Relaxed structures: Sr3SnTe4

A uniaxial stress strained Sr3SnTe4 along [001]. Positive strain is tensile. Indices refer to the conventional cell of the ordered crystal (Pmm2). On the cubic axes of the simpler crystal in which Sn and Sr aren't told apart, [001] is of the type <110>. The atoms and the rest of the lattice relaxed, so that the only stress is the imposed one.

Sr3SnTe4 (Pmm2), -1% uniaxial strain along [001], relaxed in HSE06 (VASP):
{"group": "Pmm2", "cell": {"a": 4.686, "b": 13.301, "c": 4.677}, "sites": [["Sn", "1b", 0, 0.5, 0.003], ["Sr", "1a", 0, 0, 0.9776], ["Sr", "2h", 0.5, 0.2521, 0.4726], ["Te", "1c", 0.5, 0, 0.4774], ["Te", "1d", 0.5, 0.5, 0.4302], ["Te", "2g", 0, 0.2547, 0.9739]]}

Sr3SnTe4 (Pmm2), -1% uniaxial strain along [001], relaxed in PBEsol (GPAW):
{"group": "Pmm2", "cell": {"a": 4.638, "b": 13.135, "c": 4.597}, "sites": [["Sn", "1b", 0, 0.5, 0.9979], ["Sr", "1a", 0, 0, 0.9758], ["Sr", "2h", 0.5, 0.252, 0.4716], ["Te", "1c", 0.5, 0, 0.4757], ["Te", "1d", 0.5, 0.5, 0.4436], ["Te", "2g", 0, 0.255, 0.9726]]}

Sr3SnTe4 (Pmm2), -1% uniaxial strain along [001], relaxed in r2SCAN (VASP):
{"group": "Pmm2", "cell": {"a": 4.699, "b": 13.336, "c": 4.691}, "sites": [["Sn", "1b", 0, 0.5, 0.0073], ["Sr", "1a", 0, 0, 0.9769], ["Sr", "2h", 0.5, 0.252, 0.4721], ["Te", "1c", 0.5, 0, 0.4768], ["Te", "1d", 0.5, 0.5, 0.4292], ["Te", "2g", 0, 0.2543, 0.9734]]}

Sr3SnTe4 (Pmm2), +1% uniaxial strain along [001], relaxed in HSE06 (VASP):
{"group": "Pmm2", "cell": {"a": 4.643, "b": 13.288, "c": 4.771}, "sites": [["Sn", "1b", 0, 0.5, 0.0067], ["Sr", "1a", 0, 0, 0.9779], ["Sr", "2h", 0.5, 0.2519, 0.4726], ["Te", "1c", 0.5, 0, 0.4777], ["Te", "1d", 0.5, 0.5, 0.4256], ["Te", "2g", 0, 0.2545, 0.974]]}

Sr3SnTe4 (Pmm2), +1% uniaxial strain along [001], relaxed in PBEsol (GPAW):
{"group": "Pmm2", "cell": {"a": 4.59, "b": 13.125, "c": 4.69}, "sites": [["Sn", "1b", 0, 0.5, 0.002], ["Sr", "1a", 0, 0, 0.9762], ["Sr", "2h", 0.5, 0.2518, 0.4715], ["Te", "1c", 0.5, 0, 0.4761], ["Te", "1d", 0.5, 0.5, 0.4384], ["Te", "2g", 0, 0.2548, 0.9727]]}

Sr3SnTe4 (Pmm2), +1% uniaxial strain along [001], relaxed in r2SCAN (VASP):
{"group": "Pmm2", "cell": {"a": 4.656, "b": 13.323, "c": 4.786}, "sites": [["Sn", "1b", 0, 0.5, 0.0103], ["Sr", "1a", 0, 0, 0.9772], ["Sr", "2h", 0.5, 0.2517, 0.4722], ["Te", "1c", 0.5, 0, 0.477], ["Te", "1d", 0.5, 0.5, 0.425], ["Te", "2g", 0, 0.2542, 0.9736]]}

Sr3SnTe4 (Pmm2), +2% uniaxial strain along [001], relaxed in HSE06 (VASP):
{"group": "Pmm2", "cell": {"a": 4.623, "b": 13.28, "c": 4.819}, "sites": [["Sn", "1b", 0, 0.5, 0.0082], ["Sr", "1a", 0, 0, 0.9782], ["Sr", "2h", 0.5, 0.2518, 0.4726], ["Te", "1c", 0.5, 0, 0.478], ["Te", "1d", 0.5, 0.5, 0.4232], ["Te", "2g", 0, 0.2544, 0.9742]]}

Sr3SnTe4 (Pmm2), +2% uniaxial strain along [001], relaxed in PBEsol (GPAW):
{"group": "Pmm2", "cell": {"a": 4.568, "b": 13.119, "c": 4.736}, "sites": [["Sn", "1b", 0, 0.5, 0.0038], ["Sr", "1a", 0, 0, 0.9765], ["Sr", "2h", 0.5, 0.2517, 0.4715], ["Te", "1c", 0.5, 0, 0.4764], ["Te", "1d", 0.5, 0.5, 0.4359], ["Te", "2g", 0, 0.2547, 0.9728]]}

Sr3SnTe4 (Pmm2), +2% uniaxial strain along [001], relaxed in r2SCAN (VASP):
{"group": "Pmm2", "cell": {"a": 4.635, "b": 13.315, "c": 4.834}, "sites": [["Sn", "1b", 0, 0.5, 0.0117], ["Sr", "1a", 0, 0, 0.9774], ["Sr", "2h", 0.5, 0.2516, 0.4723], ["Te", "1c", 0.5, 0, 0.4772], ["Te", "1d", 0.5, 0.5, 0.4228], ["Te", "2g", 0, 0.2541, 0.9738]]}

Sr3SnTe4 (Pmm2), +2% uniaxial strain along [001], other dimensions held, relaxed in HSE06 (VASP):
{"group": "Pmm2", "cell": {"a": 4.666, "b": 13.296, "c": 4.819}, "sites": [["Sn", "1b", 0, 0.5, 0.0091], ["Sr", "1a", 0, 0, 0.9783], ["Sr", "2h", 0.5, 0.2518, 0.4728], ["Te", "1c", 0.5, 0, 0.4781], ["Te", "1d", 0.5, 0.5, 0.4212], ["Te", "2g", 0, 0.2544, 0.9745]]}

Sr3SnTe4 (Pmm2), +2% uniaxial strain along [001], other dimensions held, relaxed in PBEsol (GPAW):
{"group": "Pmm2", "cell": {"a": 4.613, "b": 13.131, "c": 4.736}, "sites": [["Sn", "1b", 0, 0.5, 0.0048], ["Sr", "1a", 0, 0, 0.9768], ["Sr", "2h", 0.5, 0.2517, 0.4717], ["Te", "1c", 0.5, 0, 0.4767], ["Te", "1d", 0.5, 0.5, 0.4333], ["Te", "2g", 0, 0.2547, 0.9731]]}

Sr3SnTe4 (Pmm2), +2% uniaxial strain along [001], other dimensions held, relaxed in r2SCAN (VASP):
{"group": "Pmm2", "cell": {"a": 4.677, "b": 13.331, "c": 4.834}, "sites": [["Sn", "1b", 0, 0.5, 0.0127], ["Sr", "1a", 0, 0, 0.9776], ["Sr", "2h", 0.5, 0.2516, 0.4724], ["Te", "1c", 0.5, 0, 0.4774], ["Te", "1d", 0.5, 0.5, 0.4207], ["Te", "2g", 0, 0.254, 0.974]]}
